Trigonal CdZnHf2O6 from first principles

The starting structure is that of CdSnO3 (R-3), with half of the Cd replaced by Zn and Sn replaced by Hf in one ordered arrangement.

VASP relaxed the cell in PBEsol, with PBE PAW potentials (O, Zn, Cd, Hf_pv), a 520 eV cutoff, Gaussian smearing of 0.02 eV. That geometry also served for the hybrid HSE06@PBE (GPAW). A copy was also relaxed with the machine-learned potential MACE-MPA-0.

Computing times, on virtual CPUs of a shared AMD EPYC server
Method | k-points | One run
PBEsol (VASP) | 5×5×5 | not given
r2SCAN (GPAW) | 5×5×5 | 6 min on 8 CPUs
HSE06@PBE (GPAW) | 3×3×3 | 3.8 min on 2 CPUs
MACE-MPA-0 | n/a | under 1 s on 1 CPU
One run is the wall time to compute the 10-atom cell from scratch, at fixed geometry with those k-points, plus any analysis of its bands, orbitals and charges, which differs between methods.

data_CdZnHf2O6
_symmetry_space_group_name_H-M 'R3'
_symmetry_Int_Tables_number 146
_cell_length_a 5.418
_cell_length_b 5.418
_cell_length_c 14.329
_cell_angle_alpha 90
_cell_angle_beta 90
_cell_angle_gamma 120
loop_
_atom_site_label
_atom_site_fract_x
_atom_site_fract_y
_atom_site_fract_z
O1 0.3112 0.3104 0.2439
O2 0.3587 0.0645 0.0862
Zn1 0 0 0.6383
Cd1 0 0 0.3679
Hf1 0 0 0.8527
Hf2 0 0 0.1508

Hf has 6 O at 2.02 to 2.15 Å; Zn has 6 O at 2.07 to 2.27 Å; Cd has 6 O at 2.22 to 2.45 Å.

At 0 K, PBEsol finds no imaginary vibration at the zone centre.

Band gap (eV): PBEsol gives 3.33, HSE06@PBE gives 5.05
Formation energy (eV/atom): PBEsol gives −2.642, MACE-MPA-0 gives −2.713
Volume per atom (Å³): PBEsol gives 12.14, MACE-MPA-0 gives 12.66
Mean static permittivity: PBEsol gives 18.0
Bulk modulus (GPa): PBEsol gives 159, MACE-MPA-0 gives 142
Harmonic-mean electron mass (m_e): PBEsol gives 0.406

In PBEsol the gap is indirect; the valence edge is mainly O p.